Relaxed structures: Ba2HfNbO6

Biaxial strain was applied to Ba2HfNbO6 in the (111) plane. Positive strain is tensile. The atoms and the rest of the lattice relaxed, so that the only stress is the imposed one.

Ba2HfNbO6 (Fm-3m), relaxed in r2SCAN (VASP):
{"group": "Fm-3m", "cell": {"a": 8.261}, "sites": [["Ba", "8c", 0.25, 0.25, 0.25], ["Hf", "4a", 0, 0, 0], ["Nb", "4b", 0, 0, 0.5], ["O", "24e", 0, 0, 0.2527]]}

Ba2HfNbO6 (Fm-3m), +1% biaxial strain in the (111) plane, relaxed in r2SCAN (VASP):
{"group": "R-3m", "cell": {"a": 5.9, "c": 14.196}, "sites": [["Ba", "6c", 0, 0, 0.2497], ["Hf", "3b", 0, 0, 0.5], ["Nb", "3a", 0, 0, 0], ["O", "18h", 0.0036, 0.5018, 0.7491]]}

Ba2HfNbO6 (Fm-3m), +1% biaxial strain in the (111) plane, relaxed in PBEsol (VASP):
{"group": "R-3m", "cell": {"a": 5.867, "c": 14.11}, "sites": [["Ba", "6c", 0, 0, 0.2497], ["Hf", "3b", 0, 0, 0.5], ["Nb", "3a", 0, 0, 0], ["O", "18h", 0.0042, 0.5021, 0.749]]}

Ba2HfNbO6 (Fm-3m), +2% biaxial strain in the (111) plane, relaxed in r2SCAN (VASP):
{"group": "R-3m", "cell": {"a": 5.959, "c": 14.09}, "sites": [["Ba", "6c", 0, 0, 0.2494], ["Hf", "3b", 0, 0, 0.5], ["Nb", "3a", 0, 0, 0], ["O", "18h", 0.0036, 0.5018, 0.7491]]}

Ba2HfNbO6 (Fm-3m), +2% biaxial strain in the (111) plane, relaxed in PBEsol (VASP):
{"group": "R-3m", "cell": {"a": 5.925, "c": 13.997}, "sites": [["Ba", "6c", 0, 0, 0.2494], ["Hf", "3b", 0, 0, 0.5], ["Nb", "3a", 0, 0, 0], ["O", "18h", 0.0043, 0.5022, 0.749]]}

Ba2HfNbO6 (Fm-3m), +3% biaxial strain in the (111) plane, relaxed in r2SCAN (VASP):
{"group": "R-3m", "cell": {"a": 6.017, "c": 13.989}, "sites": [["Ba", "6c", 0, 0, 0.2491], ["Hf", "3b", 0, 0, 0.5], ["Nb", "3a", 0, 0, 0], ["O", "18h", 0.0036, 0.5018, 0.7491]]}

Ba2HfNbO6 (Fm-3m), +3% biaxial strain in the (111) plane, relaxed in PBEsol (VASP):
{"group": "R-3m", "cell": {"a": 5.983, "c": 13.891}, "sites": [["Ba", "6c", 0, 0, 0.2491], ["Hf", "3b", 0, 0, 0.5], ["Nb", "3a", 0, 0, 0], ["O", "18h", 0.0044, 0.5022, 0.7491]]}

Ba2HfNbO6 (Fm-3m), +3% biaxial strain in the (111) plane, other dimensions held, relaxed in r2SCAN (VASP):
{"group": "R-3m", "cell": {"a": 6.017, "c": 14.309}, "sites": [["Ba", "6c", 0, 0, 0.2494], ["Hf", "3b", 0, 0, 0.5], ["Nb", "3a", 0, 0, 0], ["O", "18h", 0.0036, 0.5018, 0.7491]]}

Ba2HfNbO6 (Fm-3m), +3% biaxial strain in the (111) plane, other dimensions held, relaxed in PBEsol (VASP):
{"group": "R-3m", "cell": {"a": 5.983, "c": 14.229}, "sites": [["Ba", "6c", 0, 0, 0.2494], ["Hf", "3b", 0, 0, 0.5], ["Nb", "3a", 0, 0, 0], ["O", "18h", 0.0044, 0.5022, 0.749]]}
